Relaxed structures: CsRbSnBr6

In CsRbSnBr6, a fraction x of the Br atoms was replaced by Cl. Every composition used one cell of 9 atoms with 6 of these sites, and the atoms and the lattice relaxed.

CsRbSnCl6 (F-43m), relaxed in PBE (GPAW):
{"group": "F-43m", "cell": {"a": 10.562}, "sites": [["Cl", "24f", 0, 0, 0.2341], ["Cs", "4d", 0.25, 0.25, 0.75], ["Rb", "4c", 0.25, 0.25, 0.25], ["Sn", "4a", 0, 0, 0]]}
